Computed properties of Cs2FeCdSi6N6 (Fm-3m)

This crystal was modelled from Cs2FeCdC6N6 (Fm-3m) by replacing C by Si.

We optimised the atoms and lattice with plane-wave PBE in VASP, keeping the symmetry. For comparison we relaxed it with the machine-learned potential MACE-MPA-0.

Computing times, on virtual CPUs of a shared server
Method | k-points | One run
PBE (VASP) | 4×4×4 | 1.7 min on 4 CPUs
MACE-MPA-0 | n/a | under 1 s on 1 CPU
One run is the wall time to compute the 16-atom cell from scratch, at fixed geometry with those k-points, plus any analysis of its bands, orbitals and charges, which differs between methods.

A machine-learned potential finds that this structure, once disturbed, distorts and gains at least 48 meV per atom. The properties listed below are for a state with no moment on Fe.

Band gap (eV): PBE gives 1.71
Formation energy (eV/atom): PBE gives 0.393, MACE-MPA-0 gives 0.469
Volume per atom (Å³): PBE gives 28.29, MACE-MPA-0 gives 29.45
Harmonic-mean electron mass (m_e): PBE gives 0.824
Harmonic-mean hole mass (m_e): PBE gives 0.89

In PBE the gap is indirect; the conduction edge is mainly Fe d and Si s. In GPAW, PBE gives a formation energy of 0.437 eV/atom. Local-orbital LDA in the program CP2K disagrees on the harmonic-mean electron mass, giving 0.450 m_e.

At 0 K, MACE-MPA-0 finds it unstable, with imaginary vibration at the zone centre (down to 114i cm⁻¹). In PBE it is unstable against its elements.

data_Cs2FeCdSi6N6
_symmetry_space_group_name_H-M 'Fm-3m'
_symmetry_Int_Tables_number 225
_cell_length_a 12.188
_cell_length_b 12.188
_cell_length_c 12.188
_cell_angle_alpha 90
_cell_angle_beta 90
_cell_angle_gamma 90
loop_
_atom_site_label
_atom_site_fract_x
_atom_site_fract_y
_atom_site_fract_z
Si1 0 0 0.1782
N1 0 0 0.3075
Fe1 0 0 0
Cd1 0 0 0.5
Cs1 0.25 0.25 0.25

Cd has 6 N at 2.35 Å; Fe has 6 Si at 2.17 Å.